PtCo2GaAl2 (Cmmm)

PtCo2GaAl2 was built from PtNi2GaAl2 (Cmmm; itself made from NiAl by substitution) by replacing Ni by Co.

PBE: plane-wave DFT, gave the structure
PET-OMat-S: machine-learned potential, relaxed for itself

Computing times, on virtual CPUs of a shared Intel Xeon (Granite Rapids) server
Method | k-points | One run
PBE | 9×9×12 | 1.7 min on 1 CPU
r2SCAN | 9×9×12 | 2.7 min on 1 CPU
PET-OMat-S | n/a | under 1 s on 1 CPU
One run is the wall time to compute the 6-atom cell from scratch, at fixed geometry with those k-points, plus any analysis of its bands, orbitals and charges, which differs between methods.

The density of states is a broadened average over interpolated bands, and can be 20% or more from the value at the Fermi level itself. The properties listed below are for a state with no moment on Co.

Orthorhombic, Cmmm (No. 65), with a = 4.024 Å, b = 11.858 Å, c = 3.240 Å
Al 4j (0, 0.1756, 1/2)
Co 4i (0, 0.3340, 0)
Ga 2c (0, 1/2, 1/2)
Pt 2a (0, 0, 0)

At 0 K, PET-OMat-S finds no imaginary vibration in a supercell of 12 atoms.

Method | Formation energy (eV/atom) | Volume per atom (Å³) | Bulk modulus (GPa) | Density of states at E_F (states/eV per atom)
PBE | −0.551 | 12.88 | n/a | 0.33
PET-OMat-S | −0.558 | 12.89 | 173 | n/a

It has no band gap in PBE, and the states at the Fermi level are mainly Co d.